Computed properties of Sr2Cu2GeSi (P4mm)

This crystal was modelled from Sr2Rh2GeSi (P4mm) by replacing Rh by Cu.

How was it computed?
Structure relaxed by r2SCAN in our DFT code. Relaxed separately: PBEsol (our DFT code).

Computing times, on virtual CPUs of a shared Intel Xeon server
Method | k-points | One run
r2SCAN (our DFT code) | 10×10×5 | 2 min on 1 CPU
PBEsol (our DFT code) | 10×10×5 | 66 s on 1 CPU
revTPSS (VASP) | 10×10×5 | not given
OFR2 (VASP) | 10×10×5 | not given
HSE06 (our DFT code) | 8×8×4 | 1.9 min on 4 CPUs
HISS (our DFT code) | 8×8×4 | 1.7 min on 4 CPUs
One run is the wall time to compute the 6-atom cell from scratch, at fixed geometry with those k-points, plus any analysis of its bands, orbitals and charges, which differs between methods.

The cell's proportions changed by 25% as it relaxed. The plasma energy is the unscreened one, from the bands' slopes on the Fermi surface, which was sampled on a fine grid of its own, and not on the k-mesh. It is not the plasmon's energy, which is shifted by transitions between bands. Among metals that have been measured, Drude fits to optical data mostly come within 10% of such values for simple and noble metals. They are up to about 40% lower for transition metals and their compounds, and lower still for strongly correlated ones. The mean over directions is a root mean square, and can be far from the value in any one direction: here the values in the basal plane and along c differ by a factor of up to 3.3. The resistivity is only the part that phonons cause in a perfect, ordered crystal, by the Boltzmann equation with harmonic phonons and no thermal expansion. In tests, half of 74 compounds measured 1.1 to 2 times r2SCAN's value, or 1.2 to 2.1 times PBEsol's, in part from their defects. A quarter measured more, carbides often several times as much, and a few about a third less than was computed. The mean over directions is the inverse of the mean conductivity, and is near a polycrystal's value.

Where are the atoms?
The crystal is tetragonal (P4mm). Its primitive cell in extended XYZ format, in Å:
6
Lattice="4.3295 0 0 0 4.3295 0 0 0 7.0609" pbc="T T T"
Si 2.165 2.165 6.088
Ge 0 0 3.588
Sr 0 0 0.075
Sr 2.165 2.165 2.626
Cu 2.165 0 4.918
Cu 0 2.165 4.918

What does the calculation predict?
Property | r2SCAN | PBEsol
Formation energy (eV/atom) | −0.387 | −0.385
Volume per atom (Å³) | 22.06 | 21.41
Resistivity from phonons at 300 K (mean over directions), in μΩ cm | 28.6 | 29.3
Drude plasma energy (mean over directions), in eV | 4.03 | 4.01

It has no band gap in r2SCAN. It has none in HSE06 or HISS either.

What is known of its stability?
At 0 K, r2SCAN finds no imaginary vibration in a supercell of 108 atoms.